Magnetic moments of Ta3V3Mn4Ge6 (P-62m)

The starting structure is that of Ta3V7Si6 (P-62m), with the V on one of its sites replaced by Mn, and Si replaced by Ge.

Method
VASP relaxed the atoms and the lattice in PBE, with PBE PAW potentials (V_pv, Mn_pv, Ge_d, Ta_pv), a 520 eV cutoff, Gaussian smearing of 0.1 eV and 4×4×5 k-points along the computed cell's own vectors. The spins are collinear and spin–orbit coupling is left out, so no moment has an orbital part. An atom's moment is the part within a sphere round it, so the atoms' moments needn't add up to the cell's. In a test, such moments on V to Ni lay typically 0.2 to 0.4 μB from measured ordered moments. In a test, a search of spin orders like the one below ended with antiparallel spins for three in four known antiferromagnets, and with parallel ones for seven in eight ferromagnets.

Computing times, on virtual CPUs of a shared Intel Xeon server
Method | k-points | Work | Runs | Total CPU time
PBE (VASP) | 4×4×5 | 1 cell of 16 atoms, relaxed | 4 | 2.6 h
A total includes any relaxation, mostly from another method's geometry, and further runs for band edges, spin states, other properties or references, whose cells and meshes can differ.

The PBE formation energy is against the pure elements, each relaxed by the same method, and has no fitted corrections. In a test on known compounds, such values lay typically 0.05 eV per atom from measured enthalpies, and over 0.18 in one case of ten. It doesn't show whether the crystal is stable against other compounds.

Structure
The crystal is hexagonal, P-62m (No. 189), with a = 7.320 Å, c = 4.987 Å. These and the sites are of the conventional cell, and the computed one has 16 atoms.

Element | Site | Position | Spin moment in PBE (μB)
V | 3g | 0, 0.7442, 1/2 | 0.48
Mn | 4h | 1/3, 2/3, 0.2524 | 2.03
Ge | 3g | 0, 0.3921, 1/2 | −0.05
Ge | 3f | 0, 0.5879, 0 | −0.06
Ta | 3f | 0, 0.2236, 0 | −0.09

Results
Property | Method and value
Net spin moment of the 16-atom cell | PBE gives 9.08 μB
Formation energy | PBE gives −0.214 eV/atom
Volume | PBE gives 14.46 Å³ per atom

In PBE the state given has parallel spins, and no gap or one of under 0.1 eV. Its spins started with sizes of 2.5 μB on V and 4 μB on Mn. The crystal was first relaxed from a start with parallel spins, and two other patterns of signs were then tried at that geometry. The first state is the one given. The nearest other had antiparallel spins that don't cancel, with a net moment of 0.26 μB for this cell, and lay 91 meV per atom of Mn or V above it. An order that wasn't tried may lie lower. The relaxation kept the symmetry of the atoms and their starting spins. Any distortions of under 0.02 Å were then averaged out.